Crystal record: MnNiF4 (P-4m2)

The starting structure is that of MnF2 (P-42m), with the Mn on one of its sites replaced by Ni.

Method
VASP relaxed the atoms and the lattice in PBE+U, with PBE PAW potentials (F, Mn_pv, Ni_pv), a 520 eV cutoff, Gaussian smearing of 0.05 eV, U = 3.9 eV on Mn d, U = 6.2 eV on Ni d and 5×5×2 k-points along the computed cell's own vectors. r2SCAN was run once at that geometry, with no U, from the same starting spins. The spins are collinear and spin–orbit coupling is left out, so no moment has an orbital part. An atom's moment is the part within a sphere round it, so the atoms' moments needn't add up to the cell's. In a test, such moments on V to Ni lay typically 0.2 to 0.4 μB from measured ordered moments. In a test, a search of spin orders like the one below ended with antiparallel spins for three in four known antiferromagnets, and with parallel ones for seven in eight ferromagnets.

Computing times, on virtual CPUs of a shared Intel Xeon server
Method | k-points | Work | Runs | Total CPU time
PBE+U (VASP) | 5×5×2 | 1 cell of 24 atoms, relaxed | 10 | 6.2 h
r2SCAN (VASP) | 5×5×2 | 1 cell of 24 atoms, fixed geometry | 1 | 2.3 h
A total includes any relaxation, mostly from another method's geometry, and further runs for band edges, spin states, other properties or references, whose cells and meshes can differ.

A machine-learned potential finds that the relaxed structure, once disturbed, distorts and gains about 116 meV per atom or more. The PBE+U formation energy is against the pure elements, each relaxed by the same method but with no U on Mn or Ni. It includes the fitted corrections of Wang et al. (2021) that the Materials Project uses: −0.462 eV for each F, −1.668 eV for each Mn and −2.541 eV for each Ni. In a test on known compounds, such values lay typically 0.05 eV per atom from measured enthalpies, and over 0.18 in one case of ten. It doesn't show whether the crystal is stable against other compounds.

Structure
The crystal is tetragonal (P-4m2). Its 24-atom cell in extended XYZ format, in Å:
24
Lattice="5.1247 0 0 0 5.1247 0 0 0 10.8758" pbc="T T T"
F 1.281 3.844 4.435
F 3.844 1.281 4.435
F 3.844 3.844 3.613
F 1.281 1.281 3.613
F 3.844 3.844 1.003
F 3.844 1.281 1.825
F 1.281 3.844 1.825
F 1.281 1.281 1.003
F 1.281 3.844 9.872
F 3.844 1.281 9.872
F 3.844 3.844 9.051
F 1.281 1.281 9.051
F 3.844 3.844 6.441
F 3.844 1.281 7.263
F 1.281 3.844 7.263
F 1.281 1.281 6.441
Mn 2.562 2.562 0
Mn 0 0 0
Mn 2.562 2.562 5.438
Mn 0 0 5.438
Ni 0 2.562 2.719
Ni 2.562 0 2.719
Ni 0 2.562 8.157
Ni 2.562 0 8.157

Spin moments in μB, in the same order of atoms:
PBE+U: −0.02 −0.02 0.06 0.06 0.06 0.09 0.09 0.06 0.02 0.02 −0.06 −0.06 −0.06 −0.09 −0.09 −0.06 4.68 4.68 −4.68 −4.68 1.79 1.79 −1.79 −1.79
r2SCAN: −0.04 −0.04 0.08 0.08 0.08 0.10 0.10 0.08 0.04 0.04 −0.08 −0.08 −0.08 −0.10 −0.10 −0.08 4.62 4.62 −4.62 −4.62 1.74 1.74 −1.74 −1.74

Results
Property | Method and value
Net spin moment of the 24-atom cell | PBE+U gives 0.00 μB, r2SCAN gives 0.00 μB
Formation energy | PBE+U gives −2.289 eV/atom
Volume | PBE+U gives 11.90 Å³ per atom

In PBE+U the state given has antiparallel spins that cancel, and a gap at the computed k-points. Its spins started with sizes of 5 μB on Mn and 3 μB on Ni. The cell was doubled to hold this order. The crystal was first relaxed from a start with parallel spins, and two other patterns of signs were then tried at that geometry. The lower lay 6 meV per atom of Mn or Ni below the first state, so it was relaxed in its turn and is the one given. The first had parallel spins, with a net moment of 28.00 μB for this cell. So small a difference leaves the true order open. The relaxation kept the symmetry of the atoms and their starting spins. Any distortions of under 0.02 Å were then averaged out. The crystal started in the space group P-42m and ended in P-4m2. That change may belong to this one state at 0 K, and need not be seen in a sample.